Monoclinic Fe2Mn3Ni from first principles

Fe2Mn3Ni was derived from Fe2Pd3Ni (C2/m) by replacing Pd by Mn.

Method
We optimised the atoms and lattice with plane-wave PBEsol, keeping the symmetry. For comparison we relaxed it with the machine-learned potential PET-OMat-S.

Computing times, on virtual CPUs of a shared AMD EPYC server
Method | k-points | One run
PBEsol | 11×11×8 | 2.6 min on 1 CPU
PET-OMat-S | n/a | under 1 s on 1 CPU
PBEsol+DMFT (w2dynamics) | 10×10×8 | not given
One run is the wall time to compute the 6-atom cell from scratch, at fixed geometry with those k-points, plus any analysis of its bands, orbitals and charges, which differs between methods. DMFT's k-points and times are for primitive cells, which can have fewer atoms, and one run covers its bands and all the iterations of its loop.

The formation energy's elemental references include antiferromagnetic fcc Mn. Bulk Fe2Mn3Ni was computed with parallel spins. At its relaxed geometry under PBEsol, the lower of two antiparallel starts ends about 60 meV per magnetic atom lower, so the moment, gap and stability given are not the ground state's.

Properties
Property | Method and value
Formation energy (eV/atom) | PET-OMat-S gives 0.011
Volume per atom (Å³) | PET-OMat-S gives 10.69
Bulk modulus (GPa) | PET-OMat-S gives 121

The hybrid HSE06 in a DFT program has no result, as it relaxes the parent to another structure. Dynamical mean-field theory (PBEsol+DMFT in w2dynamics; U = 6.6 eV and J = 0.82 eV on Fe d; U = 6 eV and J = 0.76 eV on Mn d; U = 8.5 eV and J = 0.93 eV on Ni d) describes the paramagnet at 600 K. Such results depend on U and J. The paramagnet is a metal whose quasiparticles are damped, so its mass enhancement is rough. It has a mass enhancement of 2.1 and unscreened d moments of up to 1.0 μB.

Stability
At 0 K, PBEsol finds no imaginary vibration at the zone centre.

Structure
The crystal is monoclinic (C2/m). Its primitive cell in extended XYZ format, in Å:
6
Lattice="3.8772 -1.7262 -0.1009 3.8772 1.7262 -0.1009 -1.4851 0 4.6569" pbc="T T T"
Fe 1.581 0 3.023
Fe 4.688 0 1.432
Ni 0 0 0
Mn -0.743 0 2.328
Mn 2.357 0 0.738
Mn 3.912 0 3.718